Relaxed structures: HgBr2

In HgBr2, every Br atom was replaced by F or Cl. Each began in the structure of HgBr2, and the atoms and the lattice relaxed within its symmetry.

HgBr2 (P3m1), relaxed in optB88-vdW (VASP):
{"group": "P3m1", "cell": {"a": 4.101, "c": 18.644}, "sites": [["Br", "1a", 0, 0, 0.5798], ["Br", "1b", "1/3", "2/3", 0.2461], ["Br", "1b", "1/3", "2/3", 0.9135], ["Br", "1c", "2/3", "1/3", 0.0868], ["Br", "1c", "2/3", "1/3", 0.4195], ["Br", "1c", "2/3", "1/3", 0.7532], ["Hg", "1a", 0, 0, 0.0001], ["Hg", "1a", 0, 0, 0.3327], ["Hg", "1b", "1/3", "2/3", 0.6664]]}

HgBr2 (P3m1), relaxed in vdW-DF3-opt1 (Quantum ESPRESSO):
{"group": "P3m1", "cell": {"a": 4.041, "c": 18.451}, "sites": [["Br", "1a", 0, 0, 0.5801], ["Br", "1b", "1/3", "2/3", 0.2465], ["Br", "1b", "1/3", "2/3", 0.9138], ["Br", "1c", "2/3", "1/3", 0.0865], ["Br", "1c", "2/3", "1/3", 0.4193], ["Br", "1c", "2/3", "1/3", 0.7528], ["Hg", "1a", 0, 0, 0.0001], ["Hg", "1a", 0, 0, 0.3329], ["Hg", "1b", "1/3", "2/3", 0.6664]]}

HgBr2 (P3m1), relaxed in LDA (CP2K):
{"group": "P3m1", "cell": {"a": 4.003, "c": 18.109}, "sites": [["Br", "1a", 0, 0, 0.5797], ["Br", "1b", "1/3", "2/3", 0.2461], ["Br", "1b", "1/3", "2/3", 0.9133], ["Br", "1c", "2/3", "1/3", 0.0869], ["Br", "1c", "2/3", "1/3", 0.4196], ["Br", "1c", "2/3", "1/3", 0.7533], ["Hg", "1a", 0, 0, 0.0001], ["Hg", "1a", 0, 0, 0.3328], ["Hg", "1b", "1/3", "2/3", 0.6664]]}

HgF2 (P3m1), unstable to distortion according to a learned potential, relaxed in r2SCAN+rVV10 (our DFT code):
{"group": "P3m1", "cell": {"a": 3.725, "c": 10.352}, "sites": [["F", "1a", 0, 0, 0.5805], ["F", "1b", "1/3", "2/3", 0.2457], ["F", "1b", "1/3", "2/3", 0.9134], ["F", "1c", "2/3", "1/3", 0.0822], ["F", "1c", "2/3", "1/3", 0.42], ["F", "1c", "2/3", "1/3", 0.7525], ["Hg", "1a", 0, 0, 0.0018], ["Hg", "1a", 0, 0, 0.3348], ["Hg", "1b", "1/3", "2/3", 0.6674]]}

HgF2 (P3m1), unstable to distortion according to a learned potential, relaxed in rVV10 (our DFT code):
{"group": "P3m1", "cell": {"a": 3.773, "c": 10.813}, "sites": [["F", "1a", 0, 0, 0.5798], ["F", "1b", "1/3", "2/3", 0.2463], ["F", "1b", "1/3", "2/3", 0.9117], ["F", "1c", "2/3", "1/3", 0.0823], ["F", "1c", "2/3", "1/3", 0.4205], ["F", "1c", "2/3", "1/3", 0.7522], ["Hg", "1a", 0, 0, 0.001], ["Hg", "1a", 0, 0, 0.3365], ["Hg", "1b", "1/3", "2/3", 0.6681]]}

HgCl2 (P3m1), relaxed in r2SCAN+rVV10 (our DFT code):
{"group": "P3m1", "cell": {"a": 3.9, "c": 17.328}, "sites": [["Cl", "1a", 0, 0, 0.5821], ["Cl", "1b", "1/3", "2/3", 0.2488], ["Cl", "1b", "1/3", "2/3", 0.9154], ["Cl", "1c", "2/3", "1/3", 0.0842], ["Cl", "1c", "2/3", "1/3", 0.4175], ["Cl", "1c", "2/3", "1/3", 0.7508], ["Hg", "1a", 0, 0, 0.3332], ["Hg", "1a", 0, 0, 0.9998], ["Hg", "1b", "1/3", "2/3", 0.6665]]}

HgCl2 (P3m1), relaxed in rVV10 (our DFT code):
{"group": "P3m1", "cell": {"a": 3.981, "c": 17.06}, "sites": [["Cl", "1a", 0, 0, 0.5796], ["Cl", "1b", "1/3", "2/3", 0.2456], ["Cl", "1b", "1/3", "2/3", 0.9135], ["Cl", "1c", "2/3", "1/3", 0.0873], ["Cl", "1c", "2/3", "1/3", 0.4195], ["Cl", "1c", "2/3", "1/3", 0.7534], ["Hg", "1a", 0, 0, 0.0004], ["Hg", "1a", 0, 0, 0.3326], ["Hg", "1b", "1/3", "2/3", 0.6664]]}

HgCl2 (P3m1), relaxed in optB88-vdW (VASP):
{"group": "P3m1", "cell": {"a": 3.955, "c": 17.171}, "sites": [["Cl", "1a", 0, 0, 0.5802], ["Cl", "1b", "1/3", "2/3", 0.2464], ["Cl", "1b", "1/3", "2/3", 0.9141], ["Cl", "1c", "2/3", "1/3", 0.0866], ["Cl", "1c", "2/3", "1/3", 0.4189], ["Cl", "1c", "2/3", "1/3", 0.7528], ["Hg", "1a", 0, 0, 0.0003], ["Hg", "1a", 0, 0, 0.3326], ["Hg", "1b", "1/3", "2/3", 0.6664]]}

HgCl2 (P3m1), relaxed in vdW-DF3-opt1 (Quantum ESPRESSO):
{"group": "P3m1", "cell": {"a": 3.9, "c": 17.087}, "sites": [["Cl", "1a", 0, 0, 0.5809], ["Cl", "1b", "1/3", "2/3", 0.2473], ["Cl", "1b", "1/3", "2/3", 0.9148], ["Cl", "1c", "2/3", "1/3", 0.0858], ["Cl", "1c", "2/3", "1/3", 0.4184], ["Cl", "1c", "2/3", "1/3", 0.7519], ["Hg", "1a", 0, 0, 0.0002], ["Hg", "1a", 0, 0, 0.3328], ["Hg", "1b", "1/3", "2/3", 0.6663]]}

HgCl2 (P3m1), relaxed in LDA (CP2K):
{"group": "P3m1", "cell": {"a": 3.871, "c": 16.575}, "sites": [["Cl", "1a", 0, 0, 0.5798], ["Cl", "1b", "1/3", "2/3", 0.246], ["Cl", "1b", "1/3", "2/3", 0.9137], ["Cl", "1c", "2/3", "1/3", 0.087], ["Cl", "1c", "2/3", "1/3", 0.4194], ["Cl", "1c", "2/3", "1/3", 0.7532], ["Hg", "1a", 0, 0, 0.0003], ["Hg", "1a", 0, 0, 0.3326], ["Hg", "1b", "1/3", "2/3", 0.6664]]}

HgCl2 (P3m1), held on the lattice of HgBr2, relaxed in r2SCAN+rVV10 (our DFT code):
{"group": "P3m1", "cell": {"a": 4.035, "c": 18.728}, "sites": [["Cl", "1a", 0, 0, 0.5915], ["Cl", "1b", "1/3", "2/3", 0.2588], ["Cl", "1b", "1/3", "2/3", 0.9247], ["Cl", "1c", "2/3", "1/3", 0.0743], ["Cl", "1c", "2/3", "1/3", 0.4084], ["Cl", "1c", "2/3", "1/3", 0.7411], ["Hg", "1a", 0, 0, 0.3336], ["Hg", "1a", 0, 0, 0.9995], ["Hg", "1b", "1/3", "2/3", 0.6663]]}

HgCl2 (P3m1), held on the lattice of HgBr2, relaxed in rVV10 (our DFT code):
{"group": "P3m1", "cell": {"a": 4.125, "c": 18.439}, "sites": [["Cl", "1a", 0, 0, 0.589], ["Cl", "1b", "1/3", "2/3", 0.256], ["Cl", "1b", "1/3", "2/3", 0.9223], ["Cl", "1c", "2/3", "1/3", 0.077], ["Cl", "1c", "2/3", "1/3", 0.4107], ["Cl", "1c", "2/3", "1/3", 0.7437], ["Hg", "1a", 0, 0, 0.3334], ["Hg", "1a", 0, 0, 0.9997], ["Hg", "1b", "1/3", "2/3", 0.6664]]}
